Sb2WO6 (C2/m)

Sb2WO6 was modelled from Bi2WO6 (C2/m) by replacing Bi by Sb.

How was it computed?
Structure relaxed by PBEsol in the program VASP. Also run on that structure: the hybrid HSE06 (VASP). Relaxed separately: the machine-learned potential PET-OMat-S.

Computing times, on virtual CPUs of a shared Intel Xeon server
Method | k-points | One run
PBEsol (VASP) | 6×3×6 | 4.7 min on 2 CPUs
r2SCAN (VASP) | 6×3×6 | 7 min on 2 CPUs
HSE06 (VASP) | 3×2×3 | 7.5 min on 16 CPUs
PET-OMat-S | n/a | under 1 s on 1 CPU
One run is the wall time to compute the 18-atom cell from scratch, at fixed geometry with those k-points, plus any analysis of its bands, orbitals and charges, which differs between methods.

A machine-learned potential finds that this structure, once disturbed, distorts and gains at least 46 meV per atom. Spin-orbit coupling is left out of the properties listed below, though the crystal holds Sb and W.

Where are the atoms?
Monoclinic, C2/m (No. 12), with a = 16.535 Å, b = 3.713 Å, c = 8.268 Å, β = 103.4°
O 4i (0.0226, 0, 0.702), 4i (0.2389, 0, 0.386), 4i (0.7464, 0, 0.120), 4i (0.3830, 0, 0.150), 4i (0.4240, 0, 0.500), 4i (0.5647, 0, 0.163)
W 4i (0.4979, 0, 0.298)
Sb 4i (0.1599, 0, 0.009), 4i (0.1922, 0, 0.607)

What does the calculation predict?
Band gap (eV): PBEsol gives 1.37, HSE06 gives 2.30
Formation energy (eV/atom): PBEsol gives −1.702
Volume per atom (Å³): PBEsol gives 13.72, PET-OMat-S gives 14.57
Harmonic-mean electron mass (m_e): PBEsol gives 0.933
Harmonic-mean hole mass (m_e): PBEsol gives 2.56

In PBEsol the gap is direct; the valence edge is mainly O p and Sb s; the conduction edge is mainly W d.

What has been measured?
A sample of this composition has been made, with a cell that fits P1 (quoted by Karmakar et al., 2021).

What is known of its stability?
At 0 K, PET-OMat-S finds it unstable, with imaginary vibration at the zone centre (down to 120i cm⁻¹).